Relaxed structures: La4YSe5

Films of La4YSe5 with (110) faces were cut to different thicknesses. Each has the bulk's composition, and bare surfaces. Indices refer to the conventional cell of the ordered crystal (I4/mmm). On the cubic axes of the simpler crystal in which Y and La aren't told apart, (110) is of the type {100}. The in-plane lattice was held at the bulk's, and all atoms relaxed.

La4YSe5 (I4/mmm), relaxed in r2SCAN+rVV10:
{"group": "I4/mmm", "cell": {"a": 4.255, "c": 30.102}, "sites": [["La", "4e", 0, 0, 0.1971], ["La", "4e", 0, 0, 0.3996], ["Se", "2b", 0, 0, 0.5], ["Se", "4e", 0, 0, 0.0953], ["Se", "4e", 0, 0, 0.2985], ["Y", "2a", 0, 0, 0]]}

The (110) surface of La4YSe5 (I4/mmm), 6.0 Å film, relaxed in r2SCAN:
20
Lattice="15.4107 0.0039 0 -1.1863 5.9254 0 0 0 15.9809" pbc="T T F"
Se 5.944 1.19 6.236
Se 11.993 2.401 6.231
Se 2.232 3.528 6.231
Se 8.281 4.739 6.236
Se 0 0 6.316
La 2.951 0.591 6.712
La 8.938 1.789 6.707
La 5.287 4.14 6.707
La 11.273 5.339 6.712
Y -0.593 2.963 6.818
Y 0 0 9.163
La 5.88 1.177 9.274
La 11.866 2.376 9.269
La 2.358 3.554 9.269
La 8.345 4.752 9.274
Se 2.825 0.566 9.749
Se 8.874 1.777 9.745
Se -0.593 2.963 9.665
Se 5.35 4.153 9.745
Se 11.4 5.364 9.749

The (110) surface of La4YSe5 (I4/mmm), 6.0 Å film, relaxed in PBEsol:
20
Lattice="15.1938 0.0026 0 -1.1701 5.8444 0 0 0 15.9809" pbc="T T F"
Se 0 0 6.332
Se 5.855 1.172 6.274
Se 11.809 2.364 6.268
Se 2.215 3.483 6.268
Se 8.169 4.675 6.274
La 2.907 0.582 6.713
La 8.806 1.763 6.707
La 5.218 4.084 6.707
La 11.117 5.265 6.713
Y -0.585 2.922 6.825
Y 0 0 9.156
La 5.803 1.162 9.274
La 11.702 2.343 9.267
La 2.322 3.504 9.267
La 8.221 4.685 9.274
Se -0.585 2.922 9.649
Se 2.8 0.561 9.713
Se 8.754 1.753 9.707
Se 5.27 4.094 9.707
Se 11.224 5.286 9.713

The (110) surface of La4YSe5 (I4/mmm), 6.0 Å film, relaxed in r2SCAN+rVV10:
20
Lattice="15.3476 0.0038 0 -1.1815 5.9013 0 0 0 15.9809" pbc="T T F"
Se 5.921 1.185 6.239
Se 11.942 2.391 6.233
Se 2.224 3.514 6.233
Se 8.246 4.72 6.239
Se 0 0 6.32
La 2.941 0.589 6.714
La 8.902 1.782 6.708
La 5.264 4.123 6.708
La 11.225 5.316 6.714
Y -0.591 2.951 6.817
Y 0 0 9.164
La 5.855 1.172 9.273
La 11.816 2.366 9.267
La 2.35 3.539 9.267
La 8.311 4.733 9.273
Se 2.815 0.564 9.747
Se 8.836 1.769 9.742
Se -0.591 2.951 9.661
Se 5.33 4.136 9.742
Se 11.351 5.342 9.747

The (110) surface of La4YSe5 (I4/mmm), 8.9 Å film, relaxed in r2SCAN:
30
Lattice="15.4107 0.0039 0 -1.1863 5.9254 0 0 0 18.9617" pbc="T T F"
Se 5.952 1.192 6.258
Se 12.003 2.403 6.262
Se 2.222 3.526 6.262
Se 8.272 4.738 6.258
Se 0 0 6.469
La 2.966 0.594 6.627
La 8.958 1.793 6.616
La 5.267 4.136 6.616
La 11.259 5.336 6.627
Y -0.593 2.963 6.772
Y 0 0 9.481
Se 2.809 0.562 9.481
La 5.808 1.163 9.481
Se 8.808 1.764 9.481
La 11.808 2.364 9.481
Se -0.593 2.963 9.481
La 2.417 3.565 9.481
Se 5.416 4.166 9.481
La 8.416 4.766 9.481
Se 11.415 5.367 9.481
Y -0.593 2.963 12.19
La 2.966 0.594 12.335
La 8.958 1.793 12.346
La 5.267 4.136 12.346
La 11.259 5.336 12.335
Se 0 0 12.493
Se 5.952 1.192 12.703
Se 12.003 2.403 12.7
Se 2.222 3.526 12.7
Se 8.272 4.738 12.703

The (110) surface of La4YSe5 (I4/mmm), 8.9 Å film, relaxed in PBEsol:
30
Lattice="15.1938 0.0026 0 -1.1701 5.8444 0 0 0 18.9617" pbc="T T F"
Se 5.854 1.172 6.314
Se 11.81 2.364 6.319
Se 2.214 3.483 6.319
Se 8.169 4.675 6.314
Se 0 0 6.498
La 8.807 1.763 6.643
La 5.216 4.084 6.643
La 2.91 0.583 6.653
La 11.113 5.264 6.653
Y -0.585 2.922 6.804
Y 0 0 9.481
Se 2.808 0.562 9.481
La 5.784 1.158 9.481
Se 8.73 1.748 9.481
La 11.675 2.338 9.481
Se -0.585 2.922 9.481
La 2.348 3.509 9.481
Se 5.294 4.099 9.481
La 8.24 4.689 9.481
Se 11.216 5.285 9.481
Y -0.585 2.922 12.158
La 2.91 0.583 12.309
La 8.807 1.763 12.319
La 5.216 4.084 12.319
La 11.113 5.264 12.309
Se 0 0 12.464
Se 5.854 1.172 12.647
Se 11.81 2.364 12.643
Se 2.214 3.483 12.643
Se 8.169 4.675 12.647

The (110) surface of La4YSe5 (I4/mmm), 8.9 Å film, relaxed in r2SCAN+rVV10:
30
Lattice="15.3476 0.0038 0 -1.1815 5.9013 0 0 0 18.9617" pbc="T T F"
Se 5.927 1.187 6.269
Se 11.95 2.392 6.272
Se 2.216 3.513 6.272
Se 8.239 4.718 6.269
Se 0 0 6.476
La 2.953 0.591 6.633
La 8.919 1.786 6.622
La 5.248 4.12 6.622
La 11.213 5.314 6.633
Y -0.591 2.951 6.777
Y 0 0 9.481
Se 2.802 0.561 9.481
La 5.791 1.159 9.481
Se 8.776 1.757 9.481
La 11.763 2.355 9.481
Se -0.591 2.951 9.481
La 2.403 3.55 9.481
Se 5.39 4.148 9.481
La 8.375 4.746 9.481
Se 11.365 5.344 9.481
Y -0.591 2.951 12.185
La 2.953 0.591 12.329
La 8.919 1.786 12.34
La 5.248 4.12 12.34
La 11.213 5.314 12.329
Se 0 0 12.485
Se 5.927 1.187 12.693
Se 11.95 2.392 12.689
Se 2.216 3.513 12.689
Se 8.239 4.718 12.693

The (110) surface of La4YSe5 (I4/mmm), 11.9 Å film, relaxed in r2SCAN:
40
Lattice="15.4107 0.0039 0 -1.1863 5.9254 0 0 0 21.9426" pbc="T T F"
Se 5.962 1.194 6.164
Se 12.027 2.408 6.184
Se 2.198 3.521 6.184
Se 8.263 4.736 6.164
Se 0 0 6.477
La 2.983 0.597 6.611
La 8.966 1.795 6.57
La 5.259 4.134 6.57
La 11.241 5.332 6.611
Y -0.593 2.963 6.784
La 5.852 1.172 9.294
La 11.816 2.366 9.31
La 2.408 3.564 9.31
La 8.372 4.758 9.294
Y 0 0 9.402
Se 8.837 1.769 9.549
Se 5.388 4.16 9.549
Se 2.834 0.567 9.572
Se -0.593 2.963 9.582
Se 11.39 5.362 9.572
Se 0 0 12.361
Se 5.981 1.197 12.394
Se 11.984 2.399 12.371
Se 2.241 3.53 12.371
Se 8.244 4.732 12.394
Y -0.593 2.963 12.54
La 3.001 0.601 12.633
La 8.966 1.795 12.649
La 5.259 4.134 12.649
La 11.223 5.329 12.633
Y 0 0 15.158
La 11.835 2.369 15.332
La 2.39 3.56 15.332
La 5.852 1.172 15.373
La 8.372 4.758 15.373
Se -0.593 2.963 15.465
Se 2.791 0.559 15.759
Se 8.856 1.773 15.779
Se 5.368 4.156 15.779
Se 11.433 5.371 15.759

The (110) surface of La4YSe5 (I4/mmm), 11.9 Å film, relaxed in PBEsol:
40
Lattice="15.1938 0.0026 0 -1.1701 5.8444 0 0 0 21.9426" pbc="T T F"
Se 5.859 1.173 6.268
Se 11.826 2.368 6.288
Se 2.197 3.479 6.288
Se 8.165 4.674 6.268
Se 0 0 6.529
La 8.813 1.765 6.617
La 5.21 4.082 6.617
La 2.921 0.585 6.652
La 11.103 5.262 6.652
Y -0.585 2.922 6.847
Y 0 0 9.442
La 5.793 1.16 9.371
La 11.674 2.337 9.387
La 2.35 3.51 9.387
La 8.231 4.687 9.371
Se 8.734 1.749 9.543
Se 5.29 4.098 9.543
Se 2.813 0.563 9.558
Se -0.585 2.922 9.606
Se 11.21 5.284 9.558
Se 0 0 12.336
Se 5.875 1.176 12.4
Se 11.795 2.362 12.385
Se 2.228 3.485 12.385
Se 8.149 4.671 12.4
Y -0.585 2.922 12.5
La 2.935 0.588 12.556
La 8.816 1.765 12.571
La 5.208 4.082 12.571
La 11.089 5.259 12.556
Y 0 0 15.096
La 5.795 1.16 15.326
La 11.688 2.34 15.291
La 2.336 3.507 15.291
La 8.228 4.687 15.326
Se -0.585 2.922 15.413
Se 2.782 0.557 15.655
Se 8.75 1.752 15.675
Se 5.273 4.095 15.675
Se 11.241 5.29 15.655

The (110) surface of La4YSe5 (I4/mmm), 11.9 Å film, relaxed in r2SCAN+rVV10:
40
Lattice="15.3476 0.0038 0 -1.1815 5.9013 0 0 0 21.9426" pbc="T T F"
Se 5.938 1.189 6.185
Se 11.974 2.397 6.201
Se 2.192 3.508 6.201
Se 8.229 4.716 6.185
Se 0 0 6.495
La 2.97 0.595 6.625
La 8.929 1.788 6.583
La 5.238 4.118 6.583
La 11.196 5.31 6.625
Y -0.591 2.951 6.799
La 5.827 1.167 9.31
La 11.768 2.356 9.323
La 2.398 3.549 9.323
La 8.339 4.739 9.31
Y 0 0 9.417
Se 2.823 0.565 9.576
Se 8.799 1.762 9.553
Se -0.591 2.951 9.587
Se 5.367 4.143 9.553
Se 11.343 5.34 9.576
Se 0 0 12.355
Se 5.957 1.193 12.389
Se 11.934 2.389 12.366
Se 2.232 3.516 12.366
Se 8.209 4.712 12.389
Y -0.591 2.951 12.526
La 2.988 0.598 12.62
La 8.93 1.788 12.633
La 5.236 4.117 12.633
La 11.178 5.307 12.62
Y 0 0 15.144
La 11.787 2.36 15.318
La 2.379 3.545 15.318
La 5.828 1.167 15.359
Se -0.591 2.951 15.448
La 8.338 4.738 15.359
Se 2.783 0.557 15.741
Se 11.383 5.348 15.741
Se 8.819 1.766 15.758
Se 5.347 4.139 15.758
